Relaxed structures: MgHf2S4

Films of MgHf2S4 were cut with (001) or (110) faces. Each has the bulk's composition, and bare surfaces. Indices refer to the conventional cell of the ordered crystal (C2/m). The in-plane lattice was held at the bulk's, and all atoms relaxed.

MgHf2S4 (C2/m), relaxed in PBEsol:
{"group": "C2/m", "cell": {"a": 13.885, "b": 3.52, "c": 6.079, "beta": 115.59}, "sites": [["Hf", "4i", 0.2443, 0.5, 0.7325], ["Mg", "2a", 0, 0, 0], ["S", "4i", 0.1224, 0, 0.4551], ["S", "4i", 0.129, 0.5, 0.9661]]}

The (001) surface of MgHf2S4 (C2/m), 11.0 Å film, relaxed in r2SCAN:
14
Lattice="3.5675 0 0 -1.7837 6.9507 0 0 0 23.4703" pbc="T T F"
S 1.784 3.541 6.464
Hf 1.784 1.819 7.973
Mg 1.784 4.625 8.701
S 0 6.382 8.721
S 0 2.667 9.493
Hf 0 0.296 10.541
S 1.784 4.863 11.375
S 1.784 1.155 12.095
Hf 0 5.721 12.93
S 0 3.35 13.977
S 1.784 6.586 14.749
Mg 1.784 1.392 14.769
Hf 1.784 4.199 15.497
S 1.784 2.476 17.006

The (001) surface of MgHf2S4 (C2/m), 11.0 Å film, relaxed in PBEsol:
14
Lattice="3.5195 0 0 -1.7598 6.9423 0 0 0 23.4703" pbc="T T F"
S 1.76 3.47 6.519
Hf 1.76 1.799 8.086
Mg 1.76 4.595 8.733
S 0 6.361 8.74
S 0 2.677 9.598
Hf 0 0.269 10.551
S 1.76 4.837 11.377
S 1.76 1.173 12.093
Hf 0 5.741 12.919
S 0 3.332 13.873
Mg 1.76 1.414 14.737
S 1.76 6.591 14.73
Hf 1.76 4.21 15.384
S 1.76 2.54 16.951

The (110) surface of MgHf2S4 (C2/m), 10.2 Å film, relaxed in r2SCAN:
21
Lattice="6.1707 0.0108 0 -3.0336 6.5032 0 0 0 22.2922" pbc="T T F"
S -2.042 5.422 6.422
S 1.815 2.844 6.849
Hf -0.012 4.412 7.288
Mg 0.467 0.971 7.714
S 1.238 6.254 8.22
Hf 3.003 4.419 8.596
S -1.057 2.96 8.98
S -2.043 6.364 9.915
Hf 0.131 5.034 10.236
S 2.047 3.371 10.659
Mg 0.003 1.906 11.146
S 4.131 0.452 11.633
Hf 3.013 5.292 12.056
S -0.984 3.951 12.378
S 1.064 0.852 13.313
Hf 0.141 5.907 13.696
S 1.906 4.072 14.072
Mg -0.461 2.841 14.578
Hf 3.156 5.915 15.004
S 4.363 0.979 15.443
S -0.984 4.894 15.87

The (110) surface of MgHf2S4 (C2/m), 10.2 Å film, relaxed in PBEsol:
21
Lattice="6.0797 0.0012 0 -2.999 6.5037 0 0 0 22.2922" pbc="T T F"
S -2.022 5.504 6.448
S 1.834 2.981 6.836
Hf -0.019 4.472 7.309
Mg 0.59 1.073 7.732
S 1.159 6.28 8.329
Hf 2.977 4.518 8.695
S -1.035 3.016 8.973
S -1.977 6.453 9.925
Hf 0.098 5.029 10.356
S 2.019 3.343 10.646
Mg 0 1.905 11.146
S 4.062 0.468 11.646
Hf 2.983 5.286 11.937
S -1.021 3.861 12.367
S 1.036 0.793 13.319
Hf 0.104 5.797 13.597
S 1.923 4.034 13.963
Mg -0.589 2.737 14.56
Hf 3.1 5.843 14.983
S 4.246 0.83 15.456
S -0.976 4.809 15.844
